Relaxed structures: Y2Se2HI

In Y2Se2HI, every Y atom was replaced by In or La. Each began in the structure of Y2Se2HI, and the atoms and the lattice relaxed within its symmetry.

Y2Se2HI (Pmm2), relaxed in PBE+D3(BJ) (VASP):
{"group": "Pmm2", "cell": {"a": 3.775, "b": 3.887, "c": 9.525}, "sites": [["H", "1a", 0, 0, 0.6765], ["I", "1c", 0.5, 0, 0.1426], ["Se", "1b", 0, 0.5, 0.4404], ["Se", "1d", 0.5, 0.5, 0.7932], ["Y", "1a", 0, 0, 0.8995], ["Y", "1c", 0.5, 0, 0.5478]]}

In2Se2HI (Pmm2), held on the lattice of Y2Se2HI, relaxed in PBE+D3(BJ) (VASP):
{"group": "Pmm2", "cell": {"a": 3.775, "b": 3.887, "c": 9.523}, "sites": [["H", "1a", 0, 0, 0.681], ["I", "1c", 0.5, 0, 0.1424], ["In", "1a", 0, 0, 0.8933], ["In", "1c", 0.5, 0, 0.541], ["Se", "1b", 0, 0.5, 0.4349], ["Se", "1d", 0.5, 0.5, 0.8074]]}
